Hexagonal Hf2Co12P7 from first principles

This crystal was derived from Ti2Co12P7 (P-6) by replacing Ti by Hf.

How was it computed?
Structure relaxed by PBEsol in the program VASP. Relaxed separately: the machine-learned potential SevenNet-0.

Computing times, on virtual CPUs of a shared server
Method | k-points | One run
PBEsol (VASP) | 4×4×9 | 3 min on 16 CPUs
SevenNet-0 | n/a | under 1 s on 1 CPU
One run is the wall time to compute the 21-atom cell from scratch, at fixed geometry with those k-points, plus any analysis of its bands, orbitals and charges, which differs between methods.

The formation energy's elemental references include orthorhombic P. The spins were started parallel, and another order may lie lower.

Where are the atoms?
The crystal is hexagonal (P-6). Its primitive cell in POSCAR format:
Hf2Co12P7
1.0
8.7994 0 0
-4.3997 7.6205 0
0 0 3.4824
P Hf Co
7 2 12
Direct
0.7828 0.7397 0
0.2603 0.0432 0
0.9568 0.2172 0
0.6667 0.3333 0.5
0.0756 0.6242 0.5
0.3758 0.4514 0.5
0.5486 0.9244 0.5
0 0 0.5
0.3333 0.6667 0
0.1066 0.3975 0.5
0.6025 0.7091 0.5
0.2909 0.8934 0.5
0.0507 0.7733 0
0.2267 0.2774 0
0.7226 0.9493 0
0.8246 0.6108 0.5
0.3892 0.2138 0.5
0.7862 0.1754 0.5
0.8999 0.4347 0
0.5653 0.4652 0
0.5348 0.1001 0

What does the calculation predict?
Method | Formation energy (eV/atom) | Spin moment per atom (μB) | Volume per atom (Å³) | Bulk modulus (GPa)
PBEsol | −0.886 | 0.19 | 11.12 | n/a
SevenNet-0 | −0.814 | n/a | 11.59 | 220

It has no band gap in PBEsol, and the states at the Fermi level are mainly Co d.

What is known of its stability?
At 0 K, SevenNet-0 finds it unstable, with imaginary vibration at the zone centre (down to 59i cm⁻¹).